Relaxed structures: Ca2Mg3La

In Ca2Mg3La, one La atom in 4 was replaced by Sr or Ce. All runs used one cell of 24 atoms, in which the atoms and the lattice relaxed.

Ca2Mg3La (P4/mmm), relaxed in r2SCAN (our DFT code):
{"group": "P4/mmm", "cell": {"a": 3.931, "c": 12.221}, "sites": [["Ca", "2g", 0, 0, 0.3347], ["La", "1a", 0, 0, 0], ["Mg", "1d", 0.5, 0.5, 0.5], ["Mg", "2h", 0.5, 0.5, 0.1705]]}

Ca2Mg3La (P4/mmm), relaxed in PBEsol (our DFT code):
{"group": "P4/mmm", "cell": {"a": 3.906, "c": 11.834}, "sites": [["Ca", "2g", 0, 0, 0.3336], ["La", "1a", 0, 0, 0], ["Mg", "1d", 0.5, 0.5, 0.5], ["Mg", "2h", 0.5, 0.5, 0.1677]]}

Ca2Mg3La (P4/mmm), relaxed in LDA (VASP):
{"group": "P4/mmm", "cell": {"a": 3.858, "c": 11.579}, "sites": [["Ca", "2g", 0, 0, 0.3343], ["La", "1a", 0, 0, 0], ["Mg", "1d", 0.5, 0.5, 0.5], ["Mg", "2h", 0.5, 0.5, 0.1689]]}

Ca2Mg3La (P4/mmm), relaxed in r2SCAN+SOC (our DFT code):
{"group": "P4/mmm", "cell": {"a": 3.932, "c": 12.216}, "sites": [["Ca", "2g", 0, 0, 0.3347], ["La", "1a", 0, 0, 0], ["Mg", "1d", 0.5, 0.5, 0.5], ["Mg", "2h", 0.5, 0.5, 0.1705]]}

Ca2Mg3La (P4/mmm), relaxed in OFR2 (VASP):
{"group": "P4/mmm", "cell": {"a": 3.894, "c": 12.015}, "sites": [["Ca", "2g", 0, 0, 0.3344], ["La", "1a", 0, 0, 0], ["Mg", "1d", 0.5, 0.5, 0.5], ["Mg", "2h", 0.5, 0.5, 0.1695]]}

Ca2Mg3La (P4/mmm), relaxed in HSE06 (our DFT code):
{"group": "P4/mmm", "cell": {"a": 3.93, "c": 12.37}, "sites": [["Ca", "2g", 0, 0, 0.3333], ["La", "1a", 0, 0, 0], ["Mg", "1d", 0.5, 0.5, 0.5], ["Mg", "2h", 0.5, 0.5, 0.1677]]}

Ca2Mg3La (P4/mmm), relaxed in HSEsol (our DFT code):
{"group": "P4/mmm", "cell": {"a": 3.894, "c": 12.262}, "sites": [["Ca", "2g", 0, 0, 0.3329], ["La", "1a", 0, 0, 0], ["Mg", "1d", 0.5, 0.5, 0.5], ["Mg", "2h", 0.5, 0.5, 0.1671]]}

Ca2Mg3La (P4/mmm), relaxed in vdW-DF-cx (SIESTA):
{"group": "P4/mmm", "cell": {"a": 3.911, "c": 11.904}, "sites": [["Ca", "2g", 0, 0, 0.3337], ["La", "1a", 0, 0, 0], ["Mg", "1d", 0.5, 0.5, 0.5], ["Mg", "2h", 0.5, 0.5, 0.1682]]}

Sr substituting for La in Ca2Mg3La (P4/mmm), 1 in 4, relaxed in r2SCAN (our DFT code):
{"group": "I4/mmm", "cell": {"a": 7.887, "c": 24.611}, "sites": [["Ca", "4e", 0, 0, 0.1669], ["Ca", "4e", 0, 0, 0.3294], ["Ca", "8g", 0, 0.5, 0.1681], ["La", "2b", 0, 0, 0.5], ["La", "4c", 0, 0.5, 0], ["Mg", "8f", 0.25, 0.25, 0.25], ["Mg", "16m", 0.2419, 0.2419, 0.4131], ["Sr", "2a", 0, 0, 0]]}

Sr substituting for La in Ca2Mg3La (P4/mmm), 1 in 4, relaxed in PBEsol (our DFT code):
{"group": "I4/mmm", "cell": {"a": 7.836, "c": 23.878}, "sites": [["Ca", "4e", 0, 0, 0.1669], ["Ca", "4e", 0, 0, 0.3302], ["Ca", "8g", 0, 0.5, 0.1675], ["La", "2b", 0, 0, 0.5], ["La", "4c", 0, 0.5, 0], ["Mg", "8f", 0.25, 0.25, 0.25], ["Mg", "16m", 0.243, 0.243, 0.4143], ["Sr", "2a", 0, 0, 0]]}

Sr substituting for La in Ca2Mg3La (P4/mmm), 1 in 4, relaxed in LDA (VASP):
{"group": "I4/mmm", "cell": {"a": 7.73, "c": 23.384}, "sites": [["Ca", "4e", 0, 0, 0.1673], ["Ca", "4e", 0, 0, 0.33], ["Ca", "8g", 0, 0.5, 0.1678], ["La", "2b", 0, 0, 0.5], ["La", "4c", 0, 0.5, 0], ["Mg", "8f", 0.25, 0.25, 0.25], ["Mg", "16m", 0.2435, 0.2435, 0.4139], ["Sr", "2a", 0, 0, 0]]}

Sr substituting for La in Ca2Mg3La (P4/mmm), 1 in 4, relaxed in r2SCAN+SOC (our DFT code):
{"group": "I4/mmm", "cell": {"a": 7.888, "c": 24.607}, "sites": [["Ca", "4e", 0, 0, 0.1669], ["Ca", "4e", 0, 0, 0.3294], ["Ca", "8g", 0, 0.5, 0.168], ["La", "2b", 0, 0, 0.5], ["La", "4c", 0, 0.5, 0], ["Mg", "8f", 0.25, 0.25, 0.25], ["Mg", "16m", 0.2419, 0.2419, 0.4131], ["Sr", "2a", 0, 0, 0]]}

Sr substituting for La in Ca2Mg3La (P4/mmm), 1 in 4, relaxed in OFR2 (VASP):
{"group": "I4/mmm", "cell": {"a": 7.816, "c": 24.213}, "sites": [["Ca", "4e", 0, 0, 0.1669], ["Ca", "4e", 0, 0, 0.3298], ["Ca", "8g", 0, 0.5, 0.1678], ["La", "2b", 0, 0, 0.5], ["La", "4c", 0, 0.5, 0], ["Mg", "8f", 0.25, 0.25, 0.25], ["Mg", "16m", 0.2423, 0.2423, 0.4136], ["Sr", "2a", 0, 0, 0]]}

Sr substituting for La in Ca2Mg3La (P4/mmm), 1 in 4, relaxed in HSE06 (our DFT code):
{"group": "I4/mmm", "cell": {"a": 7.899, "c": 24.797}, "sites": [["Ca", "4e", 0, 0, 0.1667], ["Ca", "4e", 0, 0, 0.3296], ["Ca", "8g", 0, 0.5, 0.1676], ["La", "2b", 0, 0, 0.5], ["La", "4c", 0, 0.5, 0], ["Mg", "8f", 0.25, 0.25, 0.25], ["Mg", "16m", 0.241, 0.241, 0.4141], ["Sr", "2a", 0, 0, 0]]}

Sr substituting for La in Ca2Mg3La (P4/mmm), 1 in 4, relaxed in HSEsol (our DFT code):
{"group": "I4/mmm", "cell": {"a": 7.824, "c": 24.617}, "sites": [["Ca", "4e", 0, 0, 0.1667], ["Ca", "4e", 0, 0, 0.3297], ["Ca", "8g", 0, 0.5, 0.1676], ["La", "2b", 0, 0, 0.5], ["La", "4c", 0, 0.5, 0], ["Mg", "8f", 0.25, 0.25, 0.25], ["Mg", "16m", 0.2413, 0.2413, 0.4143], ["Sr", "2a", 0, 0, 0]]}

Sr substituting for La in Ca2Mg3La (P4/mmm), 1 in 4, relaxed in vdW-DF-cx (SIESTA):
{"group": "I4/mmm", "cell": {"a": 7.846, "c": 23.989}, "sites": [["Ca", "4e", 0, 0, 0.1669], ["Ca", "4e", 0, 0, 0.3301], ["Ca", "8g", 0, 0.5, 0.1674], ["La", "2b", 0, 0, 0.5], ["La", "4c", 0, 0.5, 0], ["Mg", "8f", 0.25, 0.25, 0.25], ["Mg", "16m", 0.243, 0.243, 0.4143], ["Sr", "2a", 0, 0, 0]]}
